Relaxed structures: NbMo3As4

One point defect at a time was put into strained NbMo3As4: Mo vacancy (site 1 of 3); As-on-Mo antisite (site 2 of 3); Mo vacancy (site 3 of 3). The perfect cell has 32 atoms. Its lattice was held, and the atoms relaxed.

NbMo3As4 (Pm), under -1% of biaxial strain in the (001) plane (on the ordered crystal's own axes), relaxed in PBEsol:
{"group": "Pm", "cell": {"a": 5.927, "b": 3.344, "c": 6.494, "beta": 90.18}, "sites": [["As", "1a", 0.178, 0, 0.4385], ["As", "1a", 0.6911, 0, 0.0625], ["As", "1b", 0.3126, 0.5, 0.9295], ["As", "1b", 0.8133, 0.5, 0.5713], ["Mo", "1a", 0.0134, 0, 0.8165], ["Mo", "1a", 0.5108, 0, 0.6818], ["Mo", "1b", 0.9921, 0.5, 0.1864], ["Nb", "1b", 0.4886, 0.5, 0.3135]]}

A neutral Mo vacancy (site 1 of 3) in NbMo3As4 (Pm), under -1% of biaxial strain in the (001) plane (on the ordered crystal's own axes), 32-atom cell, relaxed in PBEsol:
31
Lattice="-5.9053 0 -6.4949 5.9485 0 -6.492 5.9269 -6.6883 0.0014" pbc="T T T"
Nb 2.921 -5.037 -10.994
Nb 2.946 -1.754 -10.948
As 1.071 -3.385 -10.099
As 1.213 0 -10.084
As 4.864 -5.022 -9.311
As -1.063 -1.666 -9.313
As 4.729 -1.582 -9.194
Mo 3.056 -3.411 -8.566
Mo -2.882 0 -8.571
Mo 0.084 -3.354 -7.672
Mo 6.011 -3.335 -7.671
Mo 0.073 0 -7.692
As 7.785 -5.077 -7.05
As 1.858 -1.612 -7.051
As 1.874 -5.011 -6.95
As -1.828 -3.352 -6.098
As 4.099 -3.337 -6.097
As -1.77 0 -6.017
As 4.241 0 -6.033
Mo 5.917 -4.955 -5.296
Mo 0.013 -4.948 -5.273
Mo -0.01 -1.734 -5.298
Mo 5.94 -1.74 -5.272
Nb 2.924 -4.934 -4.454
Nb 2.899 -1.651 -4.5
As 1.048 0 -3.667
As 1.05 -3.304 -3.605
As 4.707 -5.106 -2.7
Mo 3.034 -3.277 -2.072
Mo 0.103 0 -1.208
As 1.853 -1.677 -0.457

A neutral As-on-Mo antisite (site 2 of 3) in NbMo3As4 (Pm), under -1% of biaxial strain in the (001) plane (on the ordered crystal's own axes), 32-atom cell, relaxed in PBEsol:
32
Lattice="-5.9053 0 -6.4949 5.9485 0 -6.492 5.9269 -6.6883 0.0014" pbc="T T T"
Nb 2.965 -5.004 -10.953
Nb 2.929 -1.714 -10.963
As 1.05 -3.375 -10.197
As 1.18 0 -10.228
As 4.829 -1.646 -9.307
As 4.838 -5.038 -9.21
As -1.089 -1.65 -9.211
Mo 3.034 -3.359 -8.606
Mo -2.921 0 -8.56
Mo 3.013 0 -8.529
Mo 0.08 -3.456 -7.734
Mo 6.007 -3.233 -7.733
As 0.333 0 -7.408
As 1.859 -5.028 -6.945
As 7.881 -4.859 -6.893
As 1.954 -1.83 -6.894
As 4.175 -3.361 -6.082
As -1.752 -3.328 -6.083
As -1.931 0 -6.109
As 4.055 0 -6.132
Mo -0.059 -5.104 -5.262
Mo 5.889 -5.132 -5.313
Mo -0.038 -1.556 -5.314
Mo 5.868 -1.584 -5.261
Nb 2.907 -4.975 -4.469
Nb 2.943 -1.684 -4.46
As 1.028 -3.313 -3.704
As 1.076 0 -3.649
As 4.808 -5.042 -2.814
Mo 3.012 -3.33 -2.112
Mo 0.054 0 -1.188
As 1.837 -1.661 -0.451

A neutral Mo vacancy (site 3 of 3) in NbMo3As4 (Pm), under -1% of biaxial strain in the (001) plane (on the ordered crystal's own axes), 32-atom cell, relaxed in PBEsol:
31
Lattice="-5.9053 0 -6.4949 5.9485 0 -6.492 5.9269 -6.6883 0.0014" pbc="T T T"
Nb 2.946 -1.647 -10.952
Nb 2.936 -5.016 -10.914
As 1.102 -3.389 -10.22
As 1.093 -0.001 -10.137
As -1.077 -1.693 -9.302
As 4.85 -1.652 -9.3
As 4.84 -5.016 -9.22
Mo 3.05 -3.303 -8.535
Mo -2.877 -0.041 -8.537
Mo 3.006 -0.006 -8.529
Mo 0.101 -3.336 -7.728
Mo 6.016 -3.254 -7.721
Mo 0.09 -0.09 -7.723
As 1.872 -5.016 -6.978
As 1.894 -1.701 -6.929
As -4.033 -1.643 -6.93
As 7.643 -5.016 -6.829
As 10.028 -6.675 -6.108
As -1.826 -3.358 -6.11
As 4.28 -6.586 -6.007
As 4.28 -3.447 -6.007
Mo -0.022 -5.016 -5.315
Mo -0.021 -1.765 -5.312
Mo 5.905 -1.579 -5.31
Nb 2.895 -5.016 -4.475
Nb 2.925 -1.697 -4.458
As 7.007 -6.643 -3.725
As 1.071 -3.343 -3.644
As 4.754 -5.016 -2.756
Mo 2.984 -3.339 -2.035
Mo 0.079 -0.008 -1.235
